Crystal record: Co6AuGe4 (R-3m)

The starting structure is that of LiFe6Ge4 (R-3m), with Fe replaced by Co, and Li replaced by Au.

Method
VASP relaxed the atoms and the lattice in PBE, with PBE PAW potentials (Co, Ge_d, Au), a 520 eV cutoff, Gaussian smearing of 0.1 eV and 6×6×6 k-points along the computed cell's own vectors. The spins are collinear and spin–orbit coupling is left out, so no moment has an orbital part. An atom's moment is the part within a sphere round it, so the atoms' moments needn't add up to the cell's. In a test, such moments on V to Ni lay typically 0.2 to 0.4 μB from measured ordered moments. In a test, a search of spin orders like the one below ended with antiparallel spins for three in four known antiferromagnets, and with parallel ones for seven in eight ferromagnets.

Computing times, on virtual CPUs of a shared Intel Xeon server
Method | k-points | Work | Runs | Total CPU time
PBE (VASP) | 6×6×6 | 1 cell of 22 atoms, relaxed | 8 | 11 h
A total includes any relaxation, mostly from another method's geometry, and further runs for band edges, spin states, other properties or references, whose cells and meshes can differ.

A machine-learned potential finds that the relaxed structure, once disturbed, distorts and gains about 32 meV per atom or more. The PBE formation energy is against the pure elements, each relaxed by the same method, and has no fitted corrections. In a test on known compounds, such values lay typically 0.05 eV per atom from measured enthalpies, and over 0.18 in one case of ten. It doesn't show whether the crystal is stable against other compounds.

Structure
The crystal is trigonal (R-3m). Its 22-atom cell in fractional coordinates:
a, b, c = 5.076, 5.076, 13.002 Å; α, β, γ = 101.26°, 90°, 60°
Co 0.9437 0.1125 0.6539
Co 0.5563 0.4024 0.8461
Co 0.0414 0.4024 0.8461
Co 0.5563 0.8875 0.8461
Co 0.4586 0.5976 0.6539
Co 0.9437 0.5976 0.6539
Co 0.4437 0.1125 0.1539
Co 0.0563 0.4024 0.3461
Co 0.5414 0.4024 0.3461
Co 0.0563 0.8875 0.3461
Co 0.9586 0.5976 0.1539
Co 0.4437 0.5976 0.1539
Ge 0.0665 0.867 0.8005
Ge 0.1654 0.6693 0.5039
Ge 0.3346 0.3307 0.9961
Ge 0.4335 0.133 0.6995
Ge 0.5665 0.867 0.3005
Ge 0.6654 0.6693 0.0039
Ge 0.8346 0.3307 0.4961
Ge 0.9335 0.133 0.1995
Au 0 0 0
Au 0.5 0 0.5

Spin moments in μB, in the same order of atoms:
PBE: 0.56 0.56 0.56 0.56 0.56 0.56 −0.56 −0.56 −0.56 −0.56 −0.56 −0.56 −0.03 −0.01 −0.01 −0.03 0.03 0.01 0.01 0.03 0.00 0.00

Results
Property | Method and value
Net spin moment of the 22-atom cell | PBE gives 0.00 μB
Formation energy | PBE gives 0.000 eV/atom
Volume | PBE gives 12.85 Å³ per atom

In PBE the state given has antiparallel spins that cancel, and no gap or one of under 0.1 eV. Its spins started with sizes of 2.5 μB on Co. The cell was doubled to hold this order. The crystal was first relaxed from a start with parallel spins, and two other patterns of signs were then tried at that geometry. The lower lay 3 meV per atom of Co below the first state, so it was relaxed in its turn and is the one given. The first had parallel spins, with a net moment of 4.44 μB for this cell. So small a difference leaves the true order open. The relaxation kept the symmetry of the atoms and their starting spins. Any distortions of under 0.02 Å were then averaged out.